Relaxed structures: Cd3Hg2Se2Te3

Films of Cd3Hg2Se2Te3 with (010) faces were cut to different thicknesses. Each has the bulk's composition, and bare surfaces. Indices refer to the conventional cell of the ordered crystal (Cm). The in-plane lattice was held at the bulk's, and all atoms relaxed.

The (010) surface of Cd3Hg2Se2Te3 (Cm), 4.5 Å film, relaxed in HSE06:
20
Lattice="13.5425 0.0029 0 -2.9796 10.6798 0 0 0 15.2458" pbc="T T F"
Te 10.758 5.806 6.075
Te -1.193 10.142 6.118
Te 9.179 1.462 6.171
Se 3.294 3.692 6.482
Se 4.72 7.878 6.498
Hg 11.106 3.255 7.112
Cd -0.921 7.574 7.168
Hg 6.56 9.603 7.241
Cd 3.571 1.229 7.326
Cd 4.996 5.442 7.422
Cd 13.257 0.103 7.824
Cd 8.853 6.57 7.92
Hg 1.278 4.262 8.005
Cd 7.34 2.236 8.078
Hg 2.845 8.594 8.134
Se -0.561 2.537 8.748
Se 8.576 9.033 8.763
Te 7.068 4.804 9.128
Te 0.918 6.8 9.075
Te 5.476 0.465 9.171

The (010) surface of Cd3Hg2Se2Te3 (Cm), 4.5 Å film, relaxed in PBEsol:
20
Lattice="13.4052 0.0097 0 -2.944 10.5693 0 0 0 15.2458" pbc="T T F"
Te 10.658 5.759 6.067
Te -1.169 10.047 6.122
Te 9.08 1.447 6.166
Se 3.268 3.656 6.464
Se 4.669 7.793 6.478
Hg 10.991 3.224 7.119
Cd -0.914 7.504 7.186
Hg 6.499 9.496 7.249
Cd 3.539 1.225 7.345
Cd 4.95 5.386 7.428
Cd 13.124 0.107 7.818
Cd 8.77 6.515 7.9
Hg 1.268 4.206 7.997
Cd 7.26 2.224 8.06
Hg 2.817 8.504 8.126
Se -0.561 2.503 8.768
Se 8.498 8.946 8.782
Te 7.006 4.767 9.124
Te 0.905 6.727 9.08
Te 5.427 0.469 9.178

The (010) surface of Cd3Hg2Se2Te3 (Cm), 4.5 Å film, relaxed in r2SCAN:
20
Lattice="13.5173 0.015 0 -2.9645 10.6738 0 0 0 15.2458" pbc="T T F"
Te 10.748 5.818 6.061
Te -1.176 10.141 6.113
Te 9.16 1.467 6.158
Se 3.302 3.691 6.469
Se 4.72 7.871 6.48
Hg 11.085 3.266 7.121
Cd -0.92 7.576 7.181
Hg 6.555 9.603 7.249
Cd 3.562 1.235 7.341
Cd 4.987 5.444 7.43
Cd 13.228 0.115 7.816
Cd 8.838 6.58 7.905
Hg 1.279 4.259 7.997
Cd 7.321 2.247 8.065
Hg 2.845 8.595 8.124
Se -0.556 2.526 8.766
Se 8.578 9.035 8.777
Te 7.065 4.812 9.133
Te 0.919 6.797 9.088
Te 5.471 0.473 9.185

The (010) surface of Cd3Hg2Se2Te3 (Cm), 6.7 Å film, relaxed in HSE06:
30
Lattice="13.5425 0.0029 0 -2.9796 10.6798 0 0 0 17.4915" pbc="T T F"
Te 10.553 5.863 6.244
Te -1.584 10.259 6.239
Te 9.148 1.503 6.267
Se 3.015 3.773 6.396
Se 4.61 7.951 6.419
Cd 3.484 1.264 6.916
Cd 4.949 5.421 6.935
Cd -0.968 7.645 6.884
Hg 11.158 3.277 6.985
Hg 6.583 9.56 6.993
Te 5.444 0.459 8.746
Cd 7.838 2.012 8.746
Se -0.524 2.611 8.746
Hg 1.803 4.101 8.746
Te 6.966 4.743 8.746
Cd 9.307 6.411 8.746
Te 0.956 6.859 8.746
Hg 3.375 8.381 8.746
Se 8.496 8.985 8.746
Cd -2.892 10.654 8.746
Hg 11.158 3.277 10.506
Hg 6.583 9.56 10.499
Cd 3.484 1.264 10.576
Cd 4.949 5.421 10.556
Cd -0.968 7.645 10.608
Se 3.015 3.773 11.095
Se 4.61 7.951 11.073
Te 9.148 1.503 11.224
Te 10.553 5.863 11.247
Te -1.584 10.259 11.253

The (010) surface of Cd3Hg2Se2Te3 (Cm), 6.7 Å film, relaxed in PBEsol:
30
Lattice="13.4052 0.0097 0 -2.944 10.5693 0 0 0 17.4915" pbc="T T F"
Te -1.57 10.167 6.249
Te 9.045 1.497 6.28
Te 10.437 5.822 6.253
Se 2.98 3.738 6.389
Se 4.554 7.868 6.413
Cd -0.975 7.581 6.944
Cd 3.442 1.259 6.976
Hg 11.035 3.256 7.03
Cd 4.891 5.367 6.988
Hg 6.51 9.46 7.035
Te 5.414 0.446 8.746
Cd 7.781 1.994 8.746
Se -0.497 2.575 8.746
Hg 1.817 4.034 8.746
Te 6.922 4.699 8.746
Cd 9.244 6.349 8.746
Te 0.958 6.77 8.746
Hg 3.361 8.273 8.746
Se 8.439 8.896 8.746
Cd -2.831 10.535 8.746
Cd 3.442 1.259 10.515
Hg 11.035 3.256 10.462
Cd 4.891 5.367 10.503
Cd -0.975 7.581 10.548
Hg 6.51 9.46 10.456
Se 2.98 3.738 11.103
Se 4.554 7.868 11.078
Te 9.045 1.497 11.211
Te 10.437 5.822 11.239
Te -1.57 10.167 11.242

The (010) surface of Cd3Hg2Se2Te3 (Cm), 6.7 Å film, relaxed in r2SCAN:
30
Lattice="13.5173 0.015 0 -2.9645 10.6738 0 0 0 17.4915" pbc="T T F"
Te 10.532 5.883 6.234
Te -1.582 10.265 6.231
Te 9.13 1.516 6.261
Se 3.014 3.773 6.373
Se 4.604 7.946 6.398
Cd 3.467 1.269 6.942
Cd -0.975 7.656 6.911
Hg 11.133 3.299 7.007
Cd 4.935 5.423 6.954
Hg 6.568 9.565 7.01
Te 5.443 0.453 8.746
Cd 7.838 2.012 8.746
Se -0.503 2.605 8.746
Hg 1.847 4.076 8.746
Te 6.967 4.747 8.746
Cd 9.313 6.415 8.746
Te 0.961 6.843 8.746
Hg 3.399 8.35 8.746
Se 8.504 8.985 8.746
Cd -2.87 10.646 8.746
Cd 3.467 1.269 10.549
Hg 11.133 3.299 10.484
Cd 4.935 5.423 10.538
Hg 6.568 9.565 10.482
Cd -0.975 7.656 10.58
Se 3.014 3.773 11.119
Se 4.604 7.946 11.093
Te 9.13 1.516 11.23
Te 10.532 5.883 11.257
Te -1.582 10.265 11.261

The (010) surface of Cd3Hg2Se2Te3 (Cm), 9.0 Å film, relaxed in HSE06:
40
Lattice="13.5425 0.0029 0 -2.9796 10.6798 0 0 0 19.7373" pbc="T T F"
Te -1.558 10.228 6.145
Te 9.229 1.482 6.186
Te 10.596 5.823 6.192
Se 3.044 3.767 6.338
Se 4.694 7.965 6.368
Cd 3.413 1.272 7.01
Cd -1.018 7.648 7.008
Hg 11.14 3.279 7.143
Cd 4.88 5.46 7.081
Hg 6.6 9.598 7.169
Cd 7.715 2.112 8.45
Hg 1.524 4.095 8.444
Hg 3.161 8.505 8.407
Cd 9.162 6.489 8.509
Cd 10.532 10.667 8.514
Te 5.394 0.517 8.806
Te 0.915 6.852 8.843
Se -0.615 2.586 8.923
Te 6.894 4.796 8.86
Se 8.437 9.025 8.927
Se 3.156 3.684 10.81
Se 4.667 7.927 10.815
Te 9.176 1.514 10.894
Te 10.676 5.859 10.931
Te -1.368 10.135 10.877
Cd 3.88 1.148 11.228
Cd 5.251 5.326 11.224
Hg 11.422 3.166 11.33
Cd -0.546 7.451 11.288
Hg 6.805 9.437 11.294
Hg 1.319 4.256 12.568
Hg 2.879 8.617 12.595
Cd 13.141 0.122 12.656
Cd 7.243 2.309 12.73
Cd 8.694 6.613 12.727
Se -0.588 2.623 13.369
Se 8.325 9.109 13.399
Te 5.315 0.482 13.545
Te 6.703 4.889 13.593
Te 0.968 6.82 13.551

The (010) surface of Cd3Hg2Se2Te3 (Cm), 9.0 Å film, relaxed in PBEsol:
40
Lattice="13.4052 0.0097 0 -2.944 10.5693 0 0 0 19.7373" pbc="T T F"
Te 9.138 1.472 6.2
Te 10.492 5.781 6.215
Te -1.547 10.133 6.178
Se 3.005 3.737 6.346
Se 4.634 7.882 6.369
Cd 3.36 1.275 7.082
Cd 4.817 5.41 7.132
Cd -1.022 7.586 7.087
Hg 11.018 3.257 7.195
Hg 6.517 9.494 7.208
Cd 7.648 2.097 8.448
Hg 3.148 8.401 8.443
Hg 1.538 4.04 8.483
Cd 9.093 6.425 8.527
Cd 10.442 10.555 8.539
Te 5.352 0.516 8.827
Te 6.839 4.755 8.874
Te 0.908 6.774 8.881
Se -0.603 2.549 8.957
Se 8.362 8.935 8.951
Se 3.131 3.646 10.786
Se 4.628 7.838 10.78
Te 9.083 1.494 10.856
Te 10.583 5.805 10.911
Te -1.336 10.035 10.863
Cd 3.862 1.136 11.21
Cd 5.211 5.265 11.198
Hg 11.323 3.121 11.294
Cd -0.527 7.377 11.289
Hg 6.769 9.33 11.254
Hg 1.286 4.204 12.529
Hg 2.843 8.537 12.542
Cd 12.991 0.13 12.605
Cd 7.152 2.306 12.65
Cd 8.59 6.564 12.655
Se -0.596 2.593 13.368
Se 8.236 9.026 13.391
Te 5.261 0.491 13.522
Te 0.964 6.752 13.537
Te 6.628 4.854 13.559

The (010) surface of Cd3Hg2Se2Te3 (Cm), 9.0 Å film, relaxed in r2SCAN:
40
Lattice="13.5173 0.015 0 -2.9645 10.6738 0 0 0 19.7373" pbc="T T F"
Te -1.55 10.234 6.141
Te 9.228 1.482 6.179
Te 10.589 5.835 6.183
Se 3.053 3.774 6.31
Se 4.718 7.959 6.339
Cd 3.389 1.289 7.047
Cd -1.028 7.662 7.048
Cd 4.861 5.47 7.117
Hg 11.115 3.297 7.182
Hg 6.604 9.601 7.213
Hg 3.135 8.512 8.334
Cd 7.719 2.12 8.438
Hg 1.492 4.061 8.39
Cd 9.157 6.5 8.497
Cd 10.52 10.671 8.511
Te 5.394 0.528 8.814
Te 6.897 4.8 8.87
Te 0.924 6.835 8.85
Se -0.617 2.571 8.967
Se 8.447 9.024 8.969
Se 3.17 3.68 10.768
Se 4.659 7.915 10.771
Te 9.165 1.506 10.887
Te 10.67 5.872 10.923
Te -1.343 10.13 10.867
Cd 3.881 1.156 11.241
Cd 5.243 5.326 11.226
Cd -0.522 7.45 11.3
Hg 6.768 9.405 11.347
Hg 11.376 3.183 11.403
Hg 1.327 4.256 12.524
Cd 13.102 0.141 12.62
Hg 2.874 8.626 12.555
Cd 7.213 2.333 12.689
Cd 8.665 6.633 12.69
Se -0.558 2.615 13.398
Se 8.329 9.119 13.427
Te 5.312 0.491 13.554
Te 6.691 4.905 13.596
Te 0.987 6.811 13.558
